Relaxed structures: CaGe3S4

Biaxial strain was applied to CaGe3S4 in the (010) plane. Positive strain is tensile. Indices refer to the conventional cell of the ordered crystal (Pm). The atoms and the rest of the lattice relaxed, so that the only stress is the imposed one.

CaGe3S4 (Pm), relaxed in LDA (VASP):
{"group": "Pm", "cell": {"a": 3.886, "b": 3.792, "c": 10.944, "beta": 90.81}, "sites": [["Ca", "1a", 0.8575, 0, 0.0075], ["Ge", "1a", 0.839, 0, 0.5106], ["Ge", "1b", 0.3249, 0.5, 0.7457], ["Ge", "1b", 0.3419, 0.5, 0.2504], ["S", "1a", 0.7608, 0, 0.7505], ["S", "1a", 0.9164, 0, 0.2609], ["S", "1b", 0.2657, 0.5, 0.5225], ["S", "1b", 0.3564, 0.5, 0.0232]]}

CaGe3S4 (Pm), relaxed in BEEF-vdW (VASP):
{"group": "Pm", "cell": {"a": 4.182, "b": 3.866, "c": 11.353, "beta": 93.37}, "sites": [["Ca", "1a", 0.8608, 0, 0.0084], ["Ge", "1a", 0.8388, 0, 0.5065], ["Ge", "1b", 0.3305, 0.5, 0.7455], ["Ge", "1b", 0.3562, 0.5, 0.248], ["S", "1a", 0.7242, 0, 0.7479], ["S", "1a", 0.9731, 0, 0.2567], ["S", "1b", 0.2189, 0.5, 0.5303], ["S", "1b", 0.3602, 0.5, 0.0281]]}

CaGe3S4 (Pm), -2.4% biaxial strain in the (010) plane, relaxed in rVV10 (our DFT code):
{"group": "Pm", "cell": {"a": 3.983, "b": 3.945, "c": 11.052, "beta": 91.61}, "sites": [["Ca", "1a", 0.8546, 0, 0.0074], ["Ge", "1a", 0.842, 0, 0.5078], ["Ge", "1b", 0.329, 0.5, 0.7471], ["Ge", "1b", 0.3471, 0.5, 0.2496], ["S", "1a", 0.751, 0, 0.753], ["S", "1a", 0.9346, 0, 0.2599], ["S", "1b", 0.2504, 0.5, 0.5237], ["S", "1b", 0.3539, 0.5, 0.0228]]}

CaGe3S4 (Pm), -2.4% biaxial strain in the (010) plane, relaxed in LDA (VASP) (doubtful: the cells may differ in a second way, such as a distortion that only some of them made, so their differences needn't come from the stated change):
{"group": "Pm", "cell": {"a": 3.857, "b": 3.815, "c": 10.264, "beta": 91.58}, "sites": [["Ca", "1a", 0.0014, 0, 0.9884], ["Ge", "1a", 0.7258, 0, 0.4855], ["Ge", "1b", 0.2019, 0.5, 0.755], ["Ge", "1b", 0.4579, 0.5, 0.2643], ["S", "1a", 0.0493, 0, 0.2608], ["S", "1a", 0.6026, 0, 0.75], ["S", "1b", 0.1176, 0.5, 0.531], ["S", "1b", 0.5063, 0.5, 0.0364]]}

CaGe3S4 (Pm), -2.4% biaxial strain in the (010) plane, relaxed in BEEF-vdW (VASP):
{"group": "Pm", "cell": {"a": 4.083, "b": 3.914, "c": 11.075, "beta": 93.46}, "sites": [["Ca", "1a", 0.8841, 0, 0.0062], ["Ge", "1a", 0.8092, 0, 0.5017], ["Ge", "1b", 0.3044, 0.5, 0.7464], ["Ge", "1b", 0.3854, 0.5, 0.2526], ["S", "1a", 0.7037, 0, 0.7469], ["S", "1a", 0.9973, 0, 0.2589], ["S", "1b", 0.1923, 0.5, 0.5288], ["S", "1b", 0.3864, 0.5, 0.0298]]}

CaGe3S4 (Pm), -2.4% biaxial strain in the (010) plane, relaxed in r2SCAN+rVV10 (our DFT code) (doubtful: this method may have relaxed the cell to another structure than the given one):
{"group": "Pm", "cell": {"a": 4.028, "b": 3.808, "c": 10.45, "beta": 92.06}, "sites": [["Ca", "1a", 0.9852, 0, 0.9868], ["Ge", "1a", 0.761, 0, 0.4754], ["Ge", "1b", 0.2111, 0.5, 0.7541], ["Ge", "1b", 0.4463, 0.5, 0.2654], ["S", "1a", 0.0593, 0, 0.261], ["S", "1a", 0.5861, 0, 0.7509], ["S", "1b", 0.1203, 0.5, 0.5345], ["S", "1b", 0.4934, 0.5, 0.0433]]}

CaGe3S4 (Pm), -1.2% biaxial strain in the (010) plane, relaxed in rVV10 (our DFT code):
{"group": "Pm", "cell": {"a": 4.032, "b": 3.917, "c": 11.187, "beta": 91.61}, "sites": [["Ca", "1a", 0.8487, 0, 0.0076], ["Ge", "1a", 0.852, 0, 0.5081], ["Ge", "1b", 0.3366, 0.5, 0.7466], ["Ge", "1b", 0.338, 0.5, 0.2485], ["S", "1a", 0.7534, 0, 0.7531], ["S", "1a", 0.9293, 0, 0.2595], ["S", "1b", 0.2571, 0.5, 0.5245], ["S", "1b", 0.3476, 0.5, 0.0233]]}

CaGe3S4 (Pm), -1.2% biaxial strain in the (010) plane, relaxed in LDA (VASP) (doubtful: the cells may differ in a second way, such as a distortion that only some of them made, so their differences needn't come from the stated change):
{"group": "Pm", "cell": {"a": 3.905, "b": 3.782, "c": 10.39, "beta": 91.58}, "sites": [["Ca", "1a", 0.9888, 0, 0.9896], ["Ge", "1a", 0.7361, 0, 0.4851], ["Ge", "1b", 0.2113, 0.5, 0.7543], ["Ge", "1b", 0.4515, 0.5, 0.2639], ["S", "1a", 0.0453, 0, 0.2607], ["S", "1a", 0.6102, 0, 0.7489], ["S", "1b", 0.1253, 0.5, 0.5316], ["S", "1b", 0.4943, 0.5, 0.0372]]}

CaGe3S4 (Pm), -1.2% biaxial strain in the (010) plane, relaxed in BEEF-vdW (VASP):
{"group": "Pm", "cell": {"a": 4.133, "b": 3.89, "c": 11.211, "beta": 93.46}, "sites": [["Ca", "1a", 0.8677, 0, 0.0073], ["Ge", "1a", 0.8288, 0, 0.5032], ["Ge", "1b", 0.3214, 0.5, 0.7461], ["Ge", "1b", 0.3672, 0.5, 0.2502], ["S", "1a", 0.7178, 0, 0.7482], ["S", "1a", 0.9812, 0, 0.2582], ["S", "1b", 0.2103, 0.5, 0.5292], ["S", "1b", 0.3683, 0.5, 0.029]]}

CaGe3S4 (Pm), -1.2% biaxial strain in the (010) plane, relaxed in r2SCAN+rVV10 (our DFT code) (doubtful: this method may have relaxed the cell to another structure than the given one):
{"group": "Pm", "cell": {"a": 4.078, "b": 3.777, "c": 10.579, "beta": 92.06}, "sites": [["Ca", "1a", 0.9757, 0, 0.9875], ["Ge", "1a", 0.7692, 0, 0.4746], ["Ge", "1b", 0.217, 0.5, 0.7538], ["Ge", "1b", 0.4431, 0.5, 0.2645], ["S", "1a", 0.0576, 0, 0.2611], ["S", "1a", 0.5895, 0, 0.7506], ["S", "1b", 0.1262, 0.5, 0.5354], ["S", "1b", 0.4845, 0.5, 0.0438]]}

CaGe3S4 (Pm), +1.2% biaxial strain in the (010) plane, relaxed in rVV10 (our DFT code):
{"group": "Pm", "cell": {"a": 4.13, "b": 3.864, "c": 11.459, "beta": 91.61}, "sites": [["Ca", "1a", 0.8427, 0, 0.0082], ["Ge", "1a", 0.8658, 0, 0.5086], ["Ge", "1b", 0.3268, 0.5, 0.2462], ["Ge", "1b", 0.3454, 0.5, 0.7459], ["S", "1a", 0.7515, 0, 0.7531], ["S", "1a", 0.9274, 0, 0.2582], ["S", "1b", 0.262, 0.5, 0.5267], ["S", "1b", 0.341, 0.5, 0.0244]]}

CaGe3S4 (Pm), +1.2% biaxial strain in the (010) plane, relaxed in LDA (VASP) (doubtful: the cells may differ in a second way, such as a distortion that only some of them made, so their differences needn't come from the stated change):
{"group": "Pm", "cell": {"a": 3.999, "b": 3.727, "c": 10.642, "beta": 91.58}, "sites": [["Ca", "1a", 0.9623, 0, 0.993], ["Ge", "1a", 0.7573, 0, 0.4868], ["Ge", "1b", 0.233, 0.5, 0.7526], ["Ge", "1b", 0.4359, 0.5, 0.262], ["S", "1a", 0.0343, 0, 0.2604], ["S", "1a", 0.6289, 0, 0.747], ["S", "1b", 0.1428, 0.5, 0.5322], ["S", "1b", 0.4683, 0.5, 0.0373]]}

CaGe3S4 (Pm), +1.2% biaxial strain in the (010) plane, relaxed in BEEF-vdW (VASP):
{"group": "Pm", "cell": {"a": 4.234, "b": 3.839, "c": 11.483, "beta": 93.46}, "sites": [["Ca", "1a", 0.8517, 0, 0.008], ["Ge", "1a", 0.8549, 0, 0.5011], ["Ge", "1b", 0.3341, 0.5, 0.7459], ["Ge", "1b", 0.351, 0.5, 0.2474], ["S", "1a", 0.721, 0, 0.751], ["S", "1a", 0.9696, 0, 0.2574], ["S", "1b", 0.2289, 0.5, 0.5303], ["S", "1b", 0.3513, 0.5, 0.0303]]}

CaGe3S4 (Pm), +1.2% biaxial strain in the (010) plane, relaxed in r2SCAN+rVV10 (our DFT code) (doubtful: this method may have relaxed the cell to another structure than the given one):
{"group": "Pm", "cell": {"a": 4.177, "b": 3.724, "c": 10.836, "beta": 92.06}, "sites": [["Ca", "1a", 0.9557, 0, 0.9899], ["Ge", "1a", 0.7875, 0, 0.4748], ["Ge", "1b", 0.2303, 0.5, 0.753], ["Ge", "1b", 0.4336, 0.5, 0.2618], ["S", "1a", 0.0523, 0, 0.2611], ["S", "1a", 0.5987, 0, 0.7504], ["S", "1b", 0.1393, 0.5, 0.5363], ["S", "1b", 0.4653, 0.5, 0.044]]}

CaGe3S4 (Pm), +2.4% biaxial strain in the (010) plane, relaxed in rVV10 (our DFT code):
{"group": "Pm", "cell": {"a": 4.179, "b": 3.838, "c": 11.595, "beta": 91.61}, "sites": [["Ca", "1a", 0.8415, 0, 0.0087], ["Ge", "1a", 0.87, 0, 0.51], ["Ge", "1b", 0.3225, 0.5, 0.2446], ["Ge", "1b", 0.349, 0.5, 0.7458], ["S", "1a", 0.7504, 0, 0.7526], ["S", "1a", 0.9282, 0, 0.2568], ["S", "1b", 0.2615, 0.5, 0.5284], ["S", "1b", 0.3396, 0.5, 0.0245]]}

CaGe3S4 (Pm), +2.4% biaxial strain in the (010) plane, relaxed in LDA (VASP) (doubtful: the cells may differ in a second way, such as a distortion that only some of them made, so their differences needn't come from the stated change):
{"group": "Pm", "cell": {"a": 4.047, "b": 3.706, "c": 10.769, "beta": 91.58}, "sites": [["Ca", "1a", 0.9467, 0, 0.996], ["Ge", "1a", 0.7689, 0, 0.4903], ["Ge", "1b", 0.2481, 0.5, 0.7514], ["Ge", "1b", 0.4239, 0.5, 0.26], ["S", "1a", 0.0245, 0, 0.2598], ["S", "1a", 0.6435, 0, 0.7458], ["S", "1b", 0.1548, 0.5, 0.532], ["S", "1b", 0.4522, 0.5, 0.0361]]}

CaGe3S4 (Pm), +2.4% biaxial strain in the (010) plane, relaxed in BEEF-vdW (VASP):
{"group": "Pm", "cell": {"a": 4.284, "b": 3.823, "c": 11.619, "beta": 93.46}, "sites": [["Ca", "1a", 0.853, 0, 0.0109], ["Ge", "1a", 0.8499, 0, 0.5155], ["Ge", "1b", 0.3377, 0.5, 0.2425], ["Ge", "1b", 0.348, 0.5, 0.7453], ["S", "1a", 0.7352, 0, 0.7458], ["S", "1a", 0.9634, 0, 0.2516], ["S", "1b", 0.2256, 0.5, 0.5344], ["S", "1b", 0.3498, 0.5, 0.0252]]}

CaGe3S4 (Pm), +2.4% biaxial strain in the (010) plane, relaxed in r2SCAN+rVV10 (our DFT code) (doubtful: this method may have relaxed the cell to another structure than the given one):
{"group": "Pm", "cell": {"a": 4.226, "b": 3.701, "c": 10.964, "beta": 92.06}, "sites": [["Ca", "1a", 0.9451, 0, 0.9913], ["Ge", "1a", 0.7975, 0, 0.4755], ["Ge", "1b", 0.2382, 0.5, 0.7528], ["Ge", "1b", 0.4275, 0.5, 0.2602], ["S", "1a", 0.0483, 0, 0.2608], ["S", "1a", 0.6046, 0, 0.7505], ["S", "1b", 0.147, 0.5, 0.5367], ["S", "1b", 0.4546, 0.5, 0.0435]]}

CaGe3S4 (Pm), +2.4% biaxial strain in the (010) plane, other dimensions held, relaxed in rVV10 (our DFT code):
{"group": "Pm", "cell": {"a": 4.179, "b": 3.89, "c": 11.595, "beta": 91.61}, "sites": [["Ca", "1a", 0.8409, 0, 0.009], ["Ge", "1a", 0.8716, 0, 0.5105], ["Ge", "1b", 0.3215, 0.5, 0.2442], ["Ge", "1b", 0.3499, 0.5, 0.7453], ["S", "1a", 0.7497, 0, 0.7525], ["S", "1a", 0.9294, 0, 0.2568], ["S", "1b", 0.2612, 0.5, 0.5284], ["S", "1b", 0.3385, 0.5, 0.0245]]}

CaGe3S4 (Pm), +2.4% biaxial strain in the (010) plane, other dimensions held, relaxed in LDA (VASP) (doubtful: the cells may differ in a second way, such as a distortion that only some of them made, so their differences needn't come from the stated change):
{"group": "Pm", "cell": {"a": 4.047, "b": 3.753, "c": 10.769, "beta": 91.58}, "sites": [["Ca", "1a", 0.9395, 0, 0.9982], ["Ge", "1a", 0.7735, 0, 0.4935], ["Ge", "1b", 0.2553, 0.5, 0.7503], ["Ge", "1b", 0.4182, 0.5, 0.2588], ["S", "1a", 0.0209, 0, 0.2599], ["S", "1a", 0.6514, 0, 0.7458], ["S", "1b", 0.1595, 0.5, 0.5305], ["S", "1b", 0.4443, 0.5, 0.0342]]}

CaGe3S4 (Pm), +2.4% biaxial strain in the (010) plane, other dimensions held, relaxed in BEEF-vdW (VASP):
{"group": "Pm", "cell": {"a": 4.284, "b": 3.865, "c": 11.619, "beta": 93.46}, "sites": [["Ca", "1a", 0.8528, 0, 0.0115], ["Ge", "1a", 0.8498, 0, 0.517], ["Ge", "1b", 0.3365, 0.5, 0.2419], ["Ge", "1b", 0.35, 0.5, 0.7448], ["S", "1a", 0.7363, 0, 0.7453], ["S", "1a", 0.9641, 0, 0.2513], ["S", "1b", 0.2245, 0.5, 0.5345], ["S", "1b", 0.3487, 0.5, 0.025]]}

CaGe3S4 (Pm), +2.4% biaxial strain in the (010) plane, other dimensions held, relaxed in r2SCAN+rVV10 (our DFT code) (doubtful: this method may have relaxed the cell to another structure than the given one):
{"group": "Pm", "cell": {"a": 4.226, "b": 3.749, "c": 10.964, "beta": 92.06}, "sites": [["Ca", "1a", 0.9429, 0, 0.992], ["Ge", "1a", 0.8002, 0, 0.4763], ["Ge", "1b", 0.2392, 0.5, 0.7521], ["Ge", "1b", 0.4264, 0.5, 0.2598], ["S", "1a", 0.0491, 0, 0.261], ["S", "1a", 0.6045, 0, 0.7507], ["S", "1b", 0.148, 0.5, 0.5361], ["S", "1b", 0.4525, 0.5, 0.0433]]}
